Monoclinic Ti3TaNb2GeSi2 from first principles

This crystal was modelled from Ti3Nb3GeSi2 (P-62m) by replacing 33.3% of the Nb by Ta in an ordered pattern, then rearranging the Ta and Nb atoms into a pattern of space group Cm.

Our DFT code relaxed the cell in r2SCAN, with our DFT code's soft PAW datasets, plane waves to 500 eV, Gaussian smearing of 0.1 eV. That geometry also served for the hybrid HSE06 (our DFT code). A copy was also relaxed with the machine-learned potential PET-OMAD-S.

Computing times, on virtual CPUs of a shared AMD EPYC server
Method | k-points | One run
r2SCAN (our DFT code) | 5×5×5 | 3.8 min on 1 CPU
r2SCAN (GPAW) | 5×5×5 | not given
v2-sregTM (VASP) | 5×5×5 | not given
HSE06 (our DFT code) | 5×5×5 | 3.7 min on 8 CPUs
PET-OMAD-S | n/a | under 1 s on 1 CPU
One run is the wall time to compute the 18-atom cell from scratch, at fixed geometry with those k-points, plus any analysis of its bands, orbitals and charges, which differs between methods.

HSE06 tends to make a metal's bands too wide and its moments too large, so a GGA is often nearer to measurement. The density of states is a broadened average over interpolated bands, and can be 20% or more from the value at the Fermi level itself. The k-mesh alone can make changes of about 3% in the density of states, so its trend here is hardly resolved.

data_Ti3TaNb2GeSi2
_symmetry_space_group_name_H-M 'Cm'
_symmetry_Int_Tables_number 8
_cell_length_a 13.668
_cell_length_b 7.106
_cell_length_c 6.842
_cell_angle_alpha 90
_cell_angle_beta 119.96
_cell_angle_gamma 90
loop_
_atom_site_label
_atom_site_fract_x
_atom_site_fract_y
_atom_site_fract_z
Si1 0.416 0.25 0.6653
Si2 0.083 0.2492 0.3335
Ti1 0.2494 0.2495 0.7417
Ti2 0.3782 0.2501 0.257
Ti3 0.1203 0.2493 0.9994
Ge1 0.2496 0 0.0001
Ge2 0.7489 0 0.9987
Ta1 0.2496 0 0.4158
Nb1 0.7495 0 0.4175
Ta2 0.0413 0 0.5832
Nb2 0.5406 0 0.5811
Nb3 0.9586 0 0.9994
Nb4 0.4585 0 0.9993

Method | Formation energy (eV/atom) | Volume per atom (Å³) | Bulk modulus (GPa) | Density of states within 0.4 eV of E_F (states/eV per atom)
r2SCAN | −0.666 | 15.99 | n/a | 0.74
HSE06 | n/a | n/a | n/a | 0.56
PET-OMAD-S | −0.679 | 15.72 | 164 | n/a

It has no band gap in r2SCAN, and the states at the Fermi level are mainly Ti d. It has none in HSE06 either.

At 0 K, PET-OMAD-S finds no imaginary vibration in a supercell of 36 atoms.